Relaxed structures: Ti2W2CN

Films of Ti2W2CN with (100) faces were cut to different thicknesses. Each has the bulk's composition, and bare surfaces. Indices refer to the conventional cell of the ordered crystal (I-4m2). The in-plane lattice was held at the bulk's, and all atoms relaxed.

Ti2W2CN (I-4m2), relaxed in r2SCAN:
{"group": "I-4m2", "cell": {"a": 4.226, "c": 8.347}, "sites": [["C", "2c", 0, 0.5, 0.25], ["N", "2a", 0, 0, 0], ["Ti", "4f", 0, 0.5, 0.5034], ["W", "4e", 0, 0, 0.2421]]}

Ti2W2CN (I-4m2), relaxed in PBEsol:
{"group": "I-4m2", "cell": {"a": 4.2, "c": 8.339}, "sites": [["C", "2c", 0, 0.5, 0.25], ["N", "2a", 0, 0, 0], ["Ti", "4f", 0, 0.5, 0.5011], ["W", "4e", 0, 0, 0.2408]]}

The (100) surface of Ti2W2CN (I-4m2), 4.2 Å film, relaxed in r2SCAN:
12
Lattice="8.3466 0 0 0 4.2261 0 0 0 15.0999" pbc="T T F"
C 2.057 0 6.121
N 4.225 2.113 6.256
Ti 4.123 0 6.426
Ti 0.02 0 6.595
W 2.237 2.113 6.62
W 6.117 2.113 6.816
W 1.943 0 8.283
W 6.41 0 8.48
Ti 4.194 2.113 8.505
Ti 8.297 2.113 8.674
N 0.052 0 8.844
C 6.231 2.113 8.979

The (100) surface of Ti2W2CN (I-4m2), 4.2 Å film, relaxed in PBEsol:
12
Lattice="8.339 0 0 0 4.1998 0 0 0 15.0999" pbc="T T F"
C 2.053 0 6.149
N 4.221 2.1 6.272
Ti 4.123 0 6.447
Ti 0.011 0 6.601
W 2.237 2.1 6.614
W 6.119 2.1 6.808
W 1.949 0 8.292
W 6.407 0 8.486
Ti 4.18 2.1 8.499
Ti 8.293 2.1 8.653
N 0.051 0 8.828
C 6.222 2.1 8.951

The (100) surface of Ti2W2CN (I-4m2), 6.3 Å film, relaxed in r2SCAN:
18
Lattice="8.3466 0 0 0 4.2261 0 0 0 17.1997" pbc="T T F"
C 2.018 0 6.268
N 4.188 2.113 6.271
Ti 4.104 0 6.481
W 2.174 2.113 6.529
Ti 8.304 0 6.593
W 6.117 2.113 6.677
N 0.042 0 8.6
W 2.208 0 8.6
W 6.23 0 8.6
Ti 0.357 2.113 8.6
Ti 4.024 2.113 8.6
C 6.36 2.113 8.6
W 6.117 2.113 10.523
Ti 8.304 0 10.606
Ti 4.104 0 10.718
W 2.174 2.113 10.67
C 2.018 0 10.932
N 4.188 2.113 10.929

The (100) surface of Ti2W2CN (I-4m2), 6.3 Å film, relaxed in PBEsol:
18
Lattice="8.339 0 0 0 4.1998 0 0 0 17.1997" pbc="T T F"
C 2.038 0 6.337
N 4.186 2.1 6.329
Ti 4.109 0 6.532
Ti 8.338 0 6.549
W 2.212 2.1 6.646
W 6.124 2.1 6.654
N 0.042 0 8.6
W 2.075 0 8.6
W 6.345 0 8.6
Ti 0.066 2.1 8.6
Ti 4.148 2.1 8.6
C 6.276 2.1 8.6
W 6.124 2.1 10.546
W 2.212 2.1 10.554
Ti 4.109 0 10.668
Ti 8.338 0 10.651
C 2.038 0 10.863
N 4.186 2.1 10.87

The (100) surface of Ti2W2CN (I-4m2), 8.4 Å film, relaxed in r2SCAN:
24
Lattice="8.3466 0 0 0 4.2261 0 0 0 19.2996" pbc="T T F"
C 2.015 0 6.245
N 4.198 2.113 6.294
Ti 4.092 0 6.481
Ti 8.314 0 6.541
W 2.189 2.113 6.582
W 6.121 2.113 6.71
W 6.302 0 8.529
N 0.036 0 8.583
W 2.125 0 8.56
Ti 0.128 2.113 8.609
Ti 4.094 2.113 8.616
C 6.292 2.113 8.689
C 2.119 0 10.61
Ti 4.301 0 10.69
Ti 8.268 0 10.683
N 4.209 2.113 10.716
W 6.298 2.113 10.739
W 2.129 2.113 10.771
W 1.948 0 12.59
W 6.362 0 12.718
Ti 4.141 2.113 12.758
Ti 8.265 2.113 12.819
N 0.025 0 13.005
C 6.189 2.113 13.055

The (100) surface of Ti2W2CN (I-4m2), 8.4 Å film, relaxed in PBEsol:
24
Lattice="8.339 0 0 0 4.1998 0 0 0 19.2996" pbc="T T F"
C 2.025 0 6.287
N 4.196 2.1 6.326
Ti 4.103 0 6.523
Ti 8.324 0 6.557
W 2.206 2.1 6.626
W 6.124 2.1 6.708
N 0.032 0 8.596
W 2.081 0 8.554
W 6.319 0 8.556
Ti 0.055 2.1 8.621
Ti 4.131 2.1 8.626
C 6.269 2.1 8.691
C 2.099 0 10.609
Ti 4.224 0 10.679
Ti 8.3 0 10.674
W 2.149 2.1 10.744
N 4.202 2.1 10.704
W 6.251 2.1 10.746
W 1.955 0 12.592
W 6.376 0 12.673
Ti 4.154 2.1 12.742
Ti 8.273 2.1 12.776
N 0.026 0 12.973
C 6.194 2.1 13.013
